Hexagonal MnVTe4 from first principles

This crystal was built from CrVTe4 (P-6m2; itself made from WSe2 by substitution) by replacing Cr by Mn.

How was it computed?
Structure relaxed by rev-vdW-DF2 in the program VASP.

Computing times, on virtual CPUs of a shared server
Method | k-points | One run
rev-vdW-DF2 (VASP) | 12×12×3 | 2.5 min on 4 CPUs
One run is the wall time to compute the 6-atom cell from scratch, at fixed geometry with those k-points, plus any analysis of its bands, orbitals and charges, which differs between methods.

The density of states is a broadened average over interpolated bands, and can be 20% or more from the value at the Fermi level itself. The formation energy's elemental references include antiferromagnetic fcc Mn. The spins were started parallel, and another order may lie lower.

Where are the atoms?
The crystal is hexagonal (P-6m2). Its primitive cell in POSCAR format:
MnVTe4
1.0
3.6136 0 0
-1.8068 3.1294 0
0 0 13.2565
V Mn Te
1 1 4
Direct
0.3333 0.6667 0
0.6667 0.3333 0.5
0.3333 0.6667 0.6239
0.6667 0.3333 0.1301
0.3333 0.6667 0.3761
0.6667 0.3333 0.8699

What does the calculation predict?
Method | Formation energy (eV/atom) | Spin moment per atom (μB) | Volume per atom (Å³) | Density of states at E_F (states/eV per atom)
rev-vdW-DF2 | −0.198 | 0.52 | 24.98 | 0.66

It has no band gap in rev-vdW-DF2, and the states at the Fermi level are mainly Mn d and V d.